Relaxed structures: BaSrTi2O6

In BaSrTi2O6, every Sr atom was replaced by Ca or Pb. Each began in the structure of BaSrTi2O6, and the atoms and the lattice relaxed within its symmetry.

BaCaTi2O6 (P4/mmm), held on the lattice of BaSrTi2O6, relaxed in r2SCAN (VASP):
{"group": "P4/mmm", "cell": {"a": 3.956, "c": 7.909}, "sites": [["Ba", "1c", 0.5, 0.5, 0], ["Ca", "1d", 0.5, 0.5, 0.5], ["O", "1a", 0, 0, 0], ["O", "1b", 0, 0, 0.5], ["O", "4i", 0, 0.5, 0.2637], ["Ti", "2g", 0, 0, 0.2584]]}
